Relaxed structures from a DFT study of Er on B's site in BN (P63/mmc)

They can include metastable forms and reference structures, such as a clean host or a free molecule. Learned potentials proposed many of the starting structures, and made any amorphous part.

A periodic cell (B47ErN48, charge -1, atomic moments summing to 0.6 μB), relaxed in r2SCAN+rVV10:
96
Lattice="3.7508 -6.4965 6.5286 -7.5016 0 6.5286 -5.001 -8.662 0" pbc="T T T"
B -0.011 -2.87 1.635
N -0.005 -1.434 1.629
B -1.285 -0.715 1.592
B -1.275 -5.046 1.729
N -1.262 -3.6 1.696
N -2.526 -1.445 1.707
B -3.726 -9.383 1.75
B -2.511 -2.867 1.762
N -3.661 -7.999 1.914
B -2.483 -7.25 1.905
N -2.523 -5.767 1.872
N -3.754 -3.554 1.879
B -3.776 -4.987 2.049
N -5.021 -5.611 2.181
N -2.519 -11.533 4.741
N 1.229 -5.039 4.73
B -3.775 -12.257 4.771
B -8.751 -7.922 4.832
N -5.013 -11.536 4.882
B -7.514 -10.088 4.931
B -5.013 -10.09 4.911
B -2.516 -10.087 4.86
N -8.761 -9.371 4.898
N -6.259 -9.371 4.926
N -3.76 -9.373 4.93
N -1.262 -9.374 4.897
B -6.253 -7.924 4.932
B -1.262 -7.927 4.934
N -7.499 -7.203 4.894
N -0.01 -7.205 4.896
B -7.506 -5.763 4.916
B -0.017 -5.763 4.864
N -1.259 -5.039 4.947
B -1.263 -3.595 4.934
B -5.015 -1.439 4.87
B -3.763 -7.926 4.951
N -5.007 -7.206 4.993
N -2.508 -7.207 4.977
B -5.009 -5.765 4.98
B -2.509 -5.763 4.989
N -6.261 -5.042 4.993
N -3.755 -5.042 5.021
B -6.26 -3.602 4.951
B -3.759 -3.6 4.988
N -5.008 -2.884 4.952
N -2.509 -2.873 4.968
Er -1.09 -13.424 7.048
N -2.629 -14.489 7.956
N -6.252 -12.256 8.14
B -7.498 -11.54 8.126
N -6.247 -7.929 8.145
N -3.766 -7.911 8.142
B -5.009 -7.197 8.12
N -5.019 -5.757 8.114
N -2.521 -5.759 8.136
B -6.271 -5.039 8.132
B -3.763 -5.044 8.117
N -6.259 -3.6 8.141
N -3.749 -3.605 8.116
B -4.999 -2.889 8.145
B -3.781 -13.725 8.164
N -3.744 -12.254 8.248
B -4.992 -11.538 8.184
N -9.981 -10.128 8.229
N -7.494 -10.1 8.155
N -5.003 -10.09 8.175
B -8.744 -9.383 8.236
B -6.25 -9.373 8.154
B -3.764 -9.347 8.209
N -1.27 -7.913 8.217
B -7.493 -7.211 8.213
B -2.514 -7.196 8.17
B -0.017 -7.203 8.223
N -7.517 -5.765 8.185
N -0.047 -5.762 8.223
B -1.274 -5.039 8.181
N -2.528 -10.043 8.342
B -1.263 -9.346 8.334
N -8.714 -7.941 8.324
B -2.502 -11.485 8.473
N -8.779 -13.694 11.116
B -8.773 -12.249 11.127
B -5.028 -5.768 11.168
N -6.231 -13.691 11.276
B -6.242 -12.268 11.293
N -7.515 -11.542 11.302
B -3.747 -7.937 11.319
N -5.011 -7.208 11.277
N -2.506 -7.236 11.304
B -7.503 -14.43 11.417
N -5.006 -11.533 11.388
B -7.513 -10.092 11.387
B -5.008 -10.094 11.406
N -6.264 -9.372 11.408
N -3.761 -9.378 11.415
B -6.26 -7.926 11.377

A periodic cell (B47ErN48, charge -1, atomic moments summing to 0.7 μB), relaxed in r2SCAN+rVV10:
96
Lattice="3.7508 -6.4965 6.5286 -7.5016 0 6.5286 -5.001 -8.662 0" pbc="T T T"
B -1.321 -0.746 1.24
N -3.65 -8 1.282
N -0.015 -1.439 1.403
B -2.487 -7.253 1.494
B -2.522 -2.903 1.519
N -2.513 -5.79 1.632
B -1.27 -5.065 1.647
N -3.763 -3.6 1.562
N -1.261 -3.616 1.592
B -0.016 -2.881 1.558
B -3.773 -5.039 1.667
N -5.02 -5.651 1.833
Er -5.115 -7.534 2.746
N 1.243 -5.026 4.837
B -3.756 -12.251 4.91
N -2.505 -11.533 4.928
B -7.514 -10.079 4.947
N -8.761 -9.355 4.906
N -1.259 -9.358 4.921
B -3.746 -7.919 4.908
N -0.001 -7.189 4.879
B -0.004 -5.747 4.883
N -1.254 -5.022 4.942
B -6.265 -3.578 4.948
B -1.258 -3.584 4.944
N -5.012 -2.862 4.912
N -2.511 -2.859 4.934
B -5.013 -1.418 4.87
N -5.01 -11.529 4.962
B -4.992 -10.092 5.047
B -2.51 -10.091 4.986
N -6.259 -9.352 5.029
B -8.771 -7.913 4.95
B -1.255 -7.906 4.953
N -2.483 -7.18 5.046
B -2.496 -5.754 5.028
B -7.52 -5.738 5.042
B -3.762 -3.585 4.96
N -3.755 -9.388 5.072
N -7.52 -7.187 5.074
N -6.269 -5.018 5.08
N -3.759 -5.026 5.057
B -6.276 -7.909 5.192
N -5.026 -7.182 5.194
B -5.016 -5.735 5.153
N -2.651 -14.512 7.656
B -3.809 -13.757 7.884
B -11.212 -9.398 7.868
N 1.202 -7.979 7.937
N -9.983 -10.151 8.019
B -0.038 -7.239 8.009
N -0.07 -5.796 8.007
N -3.766 -12.299 8.099
N -2.536 -10.086 8.113
B -8.749 -9.403 8.107
B -1.273 -9.39 8.111
N -8.723 -7.96 8.113
N -1.283 -7.95 8.121
B -1.29 -5.072 8.135
B -5.004 -2.91 8.136
N -6.269 -12.29 8.17
B -7.512 -11.569 8.191
B -5.009 -11.576 8.161
B -2.512 -11.532 8.17
N -7.504 -10.128 8.189
N -5.016 -10.126 8.203
B -6.259 -9.404 8.216
B -3.776 -9.384 8.159
N -6.255 -7.957 8.221
N -3.776 -7.945 8.206
B -7.5 -7.233 8.199
B -5.016 -7.225 8.228
B -2.527 -7.232 8.171
N -7.514 -5.785 8.208
N -5.025 -5.782 8.235
N -2.535 -5.791 8.201
B -6.273 -5.056 8.218
B -3.773 -5.069 8.226
N -6.267 -3.614 8.167
N -3.761 -3.632 8.202
B -3.76 -7.913 11.349
N -5.008 -7.194 11.326
B -7.514 -14.411 11.393
N -8.758 -13.692 11.353
N -6.26 -13.687 11.408
B -8.76 -12.254 11.414
B -6.265 -12.245 11.429
N -7.511 -11.524 11.413
B -7.516 -10.079 11.413
B -5.014 -10.077 11.411
N -6.261 -9.358 11.379
N -3.761 -9.358 11.395
B -6.258 -7.913 11.365
N -2.508 -7.195 11.354
B -5.006 -5.748 11.372
N -5.013 -11.521 11.463

A periodic cell (B47ErN48, charge -2, atomic moments summing to 1.3 μB), relaxed in r2SCAN+rVV10:
96
Lattice="3.7508 -6.4965 6.5286 -7.5016 0 6.5286 -5.001 -8.662 0" pbc="T T T"
B -1.296 -0.712 1.217
N -0.006 -1.453 1.384
B -3.724 -9.399 1.513
B -0.016 -2.885 1.535
N -3.764 -3.597 1.592
N -1.266 -3.618 1.582
B -2.521 -2.886 1.554
N -3.692 -8.024 1.721
B -2.526 -7.258 1.684
N -2.524 -5.788 1.706
N -5.046 -5.681 1.73
B -3.801 -5.055 1.676
B -1.284 -5.066 1.658
Er -5.504 -7.507 2.746
N -5.008 -11.523 4.881
B -7.51 -10.08 4.904
B -2.499 -10.096 4.94
N -8.755 -9.358 4.898
N -1.254 -9.361 4.886
B -8.76 -7.914 4.923
B -1.245 -7.914 4.909
N -0.001 -7.192 4.914
B -2.499 -5.746 4.916
B 0.013 -5.739 4.93
N -3.749 -5.023 4.938
N -1.255 -5.024 4.866
B -6.262 -3.583 4.882
B -3.756 -3.585 4.876
B -1.253 -3.584 4.865
N -5.007 -2.862 4.867
N -2.505 -2.857 4.857
B -5.015 -1.415 4.889
B -3.753 -12.267 4.952
N -2.502 -11.53 4.959
B -4.998 -10.095 4.973
N -6.252 -9.354 5.006
N -3.754 -9.369 4.999
B -3.742 -7.922 5.044
N -7.496 -7.195 5.012
N -2.499 -7.19 4.96
B -7.51 -5.74 4.97
B -5.002 -5.748 4.992
N -6.263 -5.025 4.973
N 1.236 -5.02 5.016
B -6.26 -7.922 5.224
N -5.001 -7.196 5.191
B 2.487 -5.764 5.532
N -2.674 -14.535 7.145
B -3.753 -13.762 7.802
N -3.759 -12.267 7.92
N 1.218 -7.957 7.99
B -0.024 -7.225 8.035
N -0.041 -5.788 8.012
N -6.258 -12.279 8.121
B -4.995 -11.562 8.064
B -2.502 -11.517 8.05
N -9.98 -10.151 8.058
N -2.532 -10.064 8.068
B -8.751 -9.399 8.13
B -3.769 -9.368 8.142
B -1.266 -9.379 8.114
N -8.739 -7.955 8.148
N -1.275 -7.938 8.135
B -1.262 -5.066 8.125
B -5 -2.911 8.133
B -7.502 -11.564 8.161
N -7.499 -10.12 8.163
N -5.01 -10.109 8.151
B -6.255 -9.393 8.195
N -6.256 -7.946 8.225
N -3.772 -7.929 8.211
B -7.51 -7.228 8.204
B -5.015 -7.213 8.248
B -2.516 -7.219 8.192
N -7.518 -5.782 8.205
N -5.019 -5.775 8.244
N -2.518 -5.78 8.209
B -6.271 -5.055 8.222
B -3.764 -5.064 8.229
N -6.263 -3.616 8.161
N -3.751 -3.628 8.181
N -6.257 -9.365 11.346
N -6.249 -13.691 11.425
B -6.26 -12.25 11.418
N -7.503 -11.528 11.403
N -5.004 -11.528 11.409
B -7.505 -10.088 11.383
B -5.007 -10.081 11.368
N -3.756 -9.365 11.359
B -6.237 -7.911 11.43
B -3.771 -7.91 11.441
B -7.523 -14.402 11.517
B -8.752 -12.273 11.52
N -5.002 -7.211 11.519
N -2.505 -7.195 11.462
N -8.742 -13.687 11.63

A periodic cell (B47ErN48, charge -2, atomic moments summing to 1.2 μB), relaxed in r2SCAN+rVV10:
96
Lattice="3.7508 -6.4965 6.5286 -7.5016 0 6.5286 -5.001 -8.662 0" pbc="T T T"
B -3.723 -9.385 1.549
N -3.647 -7.996 1.482
N 0.001 -1.452 1.528
B -1.275 -0.719 1.54
B -0.003 -2.883 1.611
B -2.491 -7.262 1.729
B -1.267 -5.065 1.728
N -1.251 -3.618 1.708
N -2.516 -1.462 1.706
N -2.512 -5.784 1.821
B -2.502 -2.887 1.764
N -3.746 -3.582 1.884
B -3.777 -5.03 2.015
N -5.013 -5.665 2.186
N 1.217 -5.046 4.712
B -3.774 -12.271 4.766
N -2.519 -11.55 4.751
B -8.76 -7.931 4.846
B -0.011 -5.769 4.841
N -5.018 -11.545 4.876
B -7.517 -10.1 4.936
B -5.014 -10.103 4.911
B -2.514 -10.112 4.866
N -8.762 -9.382 4.903
N -6.262 -9.382 4.937
N -3.763 -9.385 4.925
N -1.26 -9.389 4.89
B -6.256 -7.937 4.946
B -1.256 -7.943 4.917
N -7.503 -7.217 4.924
N -0.01 -7.218 4.89
B -7.505 -5.775 4.944
N -1.266 -5.049 4.924
B -1.265 -3.607 4.921
B -5.021 -1.444 4.883
B -3.76 -7.94 4.952
N -5.007 -7.222 4.992
N -2.509 -7.22 4.957
B -5.008 -5.779 4.967
B -2.511 -5.776 4.964
N -6.258 -5.055 5.004
N -3.758 -5.053 5.006
B -6.26 -3.614 4.968
B -3.763 -3.61 4.988
N -5.011 -2.891 4.965
N -2.513 -2.884 4.963
Er -1.23 -13.279 6.834
N -2.621 -14.496 7.905
N -3.744 -3.625 8.047
N -6.248 -12.282 8.145
B -7.495 -11.565 8.109
B -5.005 -7.221 8.144
N -5.012 -5.782 8.102
N -2.516 -5.785 8.121
B -6.262 -5.06 8.137
B -3.759 -5.065 8.092
N -6.252 -3.62 8.124
B -4.992 -2.906 8.107
B -3.77 -13.755 8.168
B -4.987 -11.566 8.214
N -9.979 -10.143 8.177
N -7.488 -10.124 8.162
N -4.999 -10.115 8.213
B -8.74 -9.403 8.204
B -6.245 -9.396 8.184
B -3.758 -9.375 8.245
N -6.245 -7.952 8.177
N -3.76 -7.937 8.162
N -1.263 -7.941 8.236
B -7.492 -7.232 8.222
B -2.507 -7.223 8.177
B -0.01 -7.228 8.233
N -7.508 -5.786 8.185
N -0.042 -5.789 8.244
B -1.268 -5.065 8.185
N -3.744 -12.281 8.281
N -8.716 -7.962 8.282
N -2.522 -10.073 8.373
B -1.257 -9.376 8.354
B -2.488 -11.525 8.501
N -8.766 -13.715 10.989
B -8.757 -12.267 11
B -7.522 -14.432 11.309
N -6.238 -13.704 11.27
B -6.242 -12.272 11.318
N -7.501 -11.552 11.298
B -3.759 -7.951 11.344
N -5.011 -7.237 11.301
N -2.511 -7.242 11.311
B -5.002 -5.77 11.25
N -5.001 -11.547 11.435
B -7.506 -10.115 11.409
B -5.007 -10.108 11.449
N -6.259 -9.389 11.448
N -3.758 -9.393 11.447
B -6.253 -7.941 11.396

A periodic cell (B99ErN100), relaxed in r2SCAN+rVV10:
200
Lattice="12.5026 0 0 6.2513 10.8276 0 0 0 13.0573" pbc="T T T"
N 1.373 0.65 1.366
N 11.127 0.651 1.401
B 2.541 1.418 1.434
B 9.959 1.42 1.449
N 12.5 3.031 1.381
B 11.25 3.658 1.443
B 13.75 3.657 1.438
B 7.542 10.081 1.437
B 17.461 10.083 1.446
N 3.794 0.714 1.519
N 8.705 0.714 1.516
N 2.498 2.886 1.524
N 10.001 2.888 1.53
N 11.235 5.096 1.519
N 13.767 5.096 1.513
B 12.501 5.792 1.543
N 8.78 9.349 1.52
N 16.223 9.349 1.512
N 6.25 9.385 1.526
B 10.015 10.097 1.548
B 14.987 10.097 1.542
N 6.25 0.719 1.633
B 5.015 1.444 1.597
B 7.485 1.444 1.595
N 5.001 2.889 1.63
N 7.497 2.89 1.629
B 3.746 3.608 1.6
B 6.249 3.611 1.646
B 8.752 3.608 1.601
N 3.752 5.054 1.625
N 8.747 5.054 1.629
B 5 5.774 1.642
B 7.498 5.774 1.644
B 9.992 5.788 1.596
B 15.009 5.788 1.59
N 5 7.216 1.624
N 7.499 7.216 1.627
N 10.003 7.22 1.63
N 12.501 7.228 1.616
N 14.999 7.22 1.623
B 6.25 7.944 1.599
B 8.758 7.927 1.595
B 11.252 7.941 1.621
B 13.75 7.941 1.616
B 16.244 7.927 1.589
N 11.259 9.379 1.621
N 13.744 9.379 1.615
B 12.502 10.104 1.622
N 6.249 5.053 1.66
Er 12.514 1.444 2.692
B 6.252 0.721 4.895
N 5 1.443 4.914
N 7.503 1.443 4.913
B 5.002 2.887 4.915
B 7.5 2.887 4.915
N 3.749 3.609 4.945
N 6.251 3.609 4.902
N 8.753 3.609 4.945
B 3.751 5.055 4.914
B 6.251 5.053 4.898
B 8.752 5.055 4.914
N 5 5.775 4.901
N 7.502 5.775 4.9
N 10.003 5.774 4.913
N 12.503 5.774 4.933
N 15.002 5.774 4.913
B 5 7.218 4.913
B 7.503 7.218 4.913
B 10.004 7.22 4.894
B 12.503 7.221 4.892
B 15.002 7.22 4.894
N 6.251 7.942 4.944
N 8.752 7.942 4.913
N 11.253 7.941 4.888
N 13.753 7.941 4.887
N 16.253 7.942 4.912
B 11.254 9.384 4.893
B 13.752 9.384 4.892
N 10.001 10.107 4.934
N 12.503 10.106 4.888
N 15.004 10.107 4.932
B 3.757 0.719 4.961
B 8.746 0.719 4.96
B 2.508 2.892 5.032
B 9.995 2.892 5.032
B 11.252 5.06 4.961
B 13.753 5.06 4.96
B 6.251 9.376 5.03
B 8.758 9.38 4.96
B 16.248 9.381 4.959
N 2.499 1.443 5.06
N 10.003 1.444 5.059
N 11.253 3.609 5.06
N 13.752 3.609 5.059
N 7.502 10.107 5.059
N 17.504 10.107 5.058
B 1.269 0.711 5.189
B 11.233 0.711 5.186
N 12.503 1.444 5.229
B 12.503 2.91 5.188
N 1.248 0.725 8.222
N 3.749 0.725 8.191
N 6.249 0.725 8.167
N 8.75 0.725 8.189
N 11.25 0.725 8.222
B 2.5 1.448 8.218
B 5 1.447 8.181
B 7.499 1.447 8.18
B 9.998 1.447 8.217
B 12.5 1.447 8.241
N 2.499 2.891 8.206
N 4.999 2.89 8.174
N 7.5 2.89 8.173
N 9.999 2.891 8.205
N 12.5 2.892 8.223
B 3.75 3.613 8.189
B 6.249 3.612 8.172
B 8.748 3.613 8.188
B 11.249 3.614 8.218
B 13.752 3.614 8.218
N 3.748 5.056 8.174
N 6.249 5.056 8.164
N 8.749 5.057 8.173
N 11.25 5.057 8.191
N 13.75 5.057 8.191
B 4.999 5.777 8.171
B 7.499 5.778 8.17
B 9.999 5.779 8.18
B 12.5 5.779 8.188
B 15.001 5.778 8.181
N 4.999 7.221 8.171
N 7.5 7.222 8.171
N 10 7.222 8.167
N 12.5 7.222 8.165
N 15 7.222 8.167
B 6.249 7.942 8.186
B 8.75 7.943 8.179
B 11.25 7.944 8.168
B 13.75 7.944 8.168
B 16.251 7.942 8.179
N 6.25 9.386 8.203
N 8.75 9.387 8.189
N 11.25 9.388 8.165
N 13.751 9.387 8.164
N 16.251 9.387 8.188
B 7.5 10.107 8.217
B 10.001 10.109 8.186
B 12.501 10.109 8.168
B 15 10.108 8.185
B 17.501 10.107 8.215
B 1.247 0.724 11.414
B 3.749 0.723 11.404
B 6.251 0.723 11.41
B 8.753 0.723 11.405
B 11.256 0.724 11.413
N 2.501 1.444 11.396
N 5.001 1.444 11.406
N 7.501 1.444 11.405
N 10.001 1.444 11.397
N 12.502 1.444 11.383
B 2.499 2.887 11.403
B 5.001 2.888 11.413
B 7.502 2.888 11.413
B 10.003 2.887 11.405
B 12.502 2.884 11.413
N 3.751 3.61 11.406
N 6.251 3.61 11.416
N 8.751 3.61 11.407
N 11.251 3.61 11.396
N 13.753 3.61 11.395
B 3.751 5.053 11.41
B 6.251 5.053 11.419
B 8.752 5.053 11.412
B 11.252 5.051 11.403
B 13.753 5.052 11.402
N 5.001 5.774 11.414
N 7.501 5.775 11.415
N 10.001 5.775 11.403
N 12.502 5.775 11.398
N 15.003 5.775 11.401
B 5.001 7.218 11.409
B 7.501 7.219 11.411
B 10.002 7.218 11.408
B 12.503 7.218 11.407
B 15.004 7.218 11.405
N 6.251 7.94 11.404
N 8.751 7.94 11.403
N 11.252 7.94 11.408
N 13.753 7.94 11.405
N 16.253 7.94 11.401
B 6.251 9.385 11.403
B 8.75 9.385 11.404
B 11.252 9.384 11.41
B 13.753 9.384 11.408
B 16.255 9.385 11.402
N 7.501 10.105 11.395
N 10.002 10.106 11.401
N 12.502 10.106 11.409
N 15.003 10.106 11.398
N 17.504 10.105 11.395

A periodic cell (B99ErN100, charge -1, atomic moments summing to 0.6 μB), relaxed in r2SCAN+rVV10:
200
Lattice="12.5026 0 0 6.2513 10.8276 0 0 0 13.0573" pbc="T T T"
N 11.119 0.651 1.33
N 12.502 3.013 1.295
N 1.379 0.652 1.354
B 2.542 1.419 1.435
B 9.957 1.418 1.416
B 11.264 3.646 1.418
B 13.739 3.646 1.422
B 7.545 10.089 1.43
B 17.457 10.088 1.414
N 3.797 0.713 1.534
N 8.701 0.713 1.516
N 2.5 2.887 1.515
N 10.001 2.886 1.506
N 11.238 5.089 1.528
N 13.765 5.089 1.527
N 8.781 9.348 1.524
N 16.22 9.348 1.506
N 6.249 9.388 1.509
B 14.985 10.097 1.546
B 5.015 1.443 1.618
B 7.485 1.443 1.61
N 5.002 2.889 1.643
N 7.498 2.89 1.639
B 3.743 3.606 1.608
B 8.757 3.606 1.606
N 3.752 5.054 1.633
N 8.748 5.053 1.639
B 9.998 5.782 1.614
B 12.501 5.785 1.563
B 15.005 5.783 1.607
N 5 7.216 1.625
N 7.5 7.217 1.633
N 10.004 7.217 1.648
N 12.501 7.225 1.635
N 14.998 7.217 1.637
B 6.25 7.948 1.598
B 8.76 7.927 1.608
B 11.253 7.938 1.642
B 13.749 7.938 1.635
B 16.242 7.926 1.595
N 11.26 9.377 1.639
N 13.742 9.377 1.629
B 10.016 10.097 1.563
B 12.501 10.103 1.642
N 6.25 0.719 1.653
B 6.25 3.611 1.659
N 6.25 5.054 1.669
B 5 5.774 1.651
B 7.5 5.775 1.655
Er 12.491 1.437 2.697
B 6.252 0.721 4.906
N 5.001 1.442 4.924
N 7.503 1.442 4.923
B 5.002 2.888 4.933
B 7.502 2.888 4.932
B 12.504 2.893 4.894
N 6.252 3.608 4.917
B 3.753 5.055 4.94
B 6.252 5.052 4.912
B 8.751 5.055 4.938
N 5.004 5.775 4.915
N 7.5 5.775 4.914
N 9.997 5.779 4.945
N 12.504 5.775 4.948
N 15.01 5.779 4.947
B 5.002 7.216 4.924
B 7.503 7.216 4.924
B 10.002 7.217 4.917
B 12.504 7.212 4.91
B 15.005 7.217 4.916
N 6.252 7.937 4.949
N 8.751 7.94 4.925
N 11.252 7.94 4.907
N 13.754 7.94 4.906
N 16.256 7.94 4.923
B 11.253 9.382 4.906
B 13.754 9.382 4.905
N 10.001 10.105 4.942
N 12.503 10.105 4.899
N 15.005 10.105 4.939
B 3.75 0.723 4.961
B 8.755 0.722 4.958
N 2.498 1.444 5.043
N 10.006 1.443 5.041
B 2.502 2.904 5.036
B 10.003 2.904 5.034
N 3.758 3.611 4.974
N 8.746 3.611 4.971
B 11.247 5.051 4.985
B 13.761 5.051 4.986
B 6.253 9.372 5.033
B 8.756 9.379 4.969
B 16.251 9.379 4.967
N 11.233 3.624 5.053
N 13.774 3.624 5.054
N 7.503 10.097 5.063
N 17.504 10.097 5.063
B 1.257 0.71 5.171
B 11.248 0.71 5.171
N 12.503 1.426 5.198
N 1.251 0.726 8.219
N 3.752 0.725 8.197
N 6.251 0.726 8.178
N 8.751 0.726 8.194
N 11.252 0.726 8.218
B 2.501 1.448 8.212
B 5.001 1.448 8.186
B 7.501 1.448 8.184
B 10.002 1.449 8.209
B 12.503 1.45 8.22
N 2.501 2.891 8.204
N 5.001 2.891 8.183
N 7.502 2.891 8.181
N 10.002 2.891 8.201
N 12.503 2.891 8.213
B 3.75 3.613 8.188
B 6.251 3.613 8.178
B 8.753 3.613 8.187
B 11.254 3.613 8.195
B 13.751 3.613 8.197
N 3.751 5.057 8.181
N 6.252 5.057 8.174
N 8.752 5.057 8.179
N 11.253 5.058 8.19
N 13.753 5.058 8.192
B 5 5.778 8.177
B 7.502 5.778 8.176
B 10.004 5.778 8.181
B 12.503 5.778 8.186
B 15.002 5.778 8.181
N 5.001 7.223 8.18
N 7.502 7.222 8.18
N 10.002 7.222 8.177
N 12.503 7.223 8.175
N 15.003 7.223 8.176
B 6.251 7.944 8.189
B 8.753 7.944 8.184
B 11.253 7.944 8.175
B 13.752 7.944 8.175
B 16.253 7.944 8.183
N 6.251 9.388 8.206
N 8.752 9.388 8.195
N 11.253 9.388 8.175
N 13.752 9.388 8.174
N 16.253 9.388 8.193
B 7.502 10.11 8.212
B 10.003 10.11 8.191
B 12.502 10.11 8.175
B 15.002 10.11 8.188
B 17.503 10.11 8.212
B 1.247 0.724 11.418
B 3.749 0.722 11.415
B 6.252 0.722 11.42
B 8.755 0.722 11.406
B 11.258 0.724 11.413
N 2.502 1.443 11.401
N 5.002 1.443 11.416
N 7.502 1.443 11.411
N 10.002 1.443 11.392
N 12.503 1.442 11.383
B 2.5 2.886 11.407
B 5.001 2.887 11.421
B 7.503 2.887 11.419
B 10.005 2.886 11.403
B 12.504 2.882 11.421
N 3.753 3.608 11.411
N 6.252 3.608 11.425
N 8.752 3.609 11.409
N 11.252 3.609 11.393
N 13.755 3.608 11.394
B 11.253 5.049 11.409
B 13.754 5.049 11.407
B 3.752 5.051 11.417
B 6.252 5.052 11.427
B 8.753 5.051 11.419
N 5.002 5.773 11.421
N 7.502 5.773 11.424
N 10.002 5.774 11.412
N 12.504 5.773 11.406
N 15.005 5.774 11.408
B 5.003 7.217 11.414
B 7.502 7.217 11.419
B 10.002 7.216 11.42
B 12.504 7.216 11.419
B 15.005 7.216 11.413
N 6.252 7.938 11.407
N 8.752 7.939 11.414
N 11.253 7.939 11.422
N 13.754 7.939 11.416
N 16.255 7.938 11.404
B 6.252 9.384 11.404
B 8.751 9.384 11.413
B 11.252 9.383 11.423
B 13.755 9.383 11.417
B 16.256 9.384 11.403
N 7.502 10.104 11.398
N 10.003 10.104 11.412
N 12.504 10.105 11.421
N 15.004 10.104 11.402
N 17.505 10.104 11.391
